Relaxed structures: AgGaSe2

In AgGaSe2, every Ga atom was replaced by Al or In. Each began in the structure of AgGaSe2, and the atoms and the lattice relaxed within its symmetry.

AgInSe2 (I-42d), held on the lattice of AgGaSe2, relaxed in r2SCAN (VASP):
{"group": "I-42d", "cell": {"a": 6.009, "c": 11.012}, "sites": [["Ag", "4a", 0, 0, 0], ["In", "4b", 0, 0, 0.5], ["Se", "8d", 0.2483, 0.75, 0.625]]}
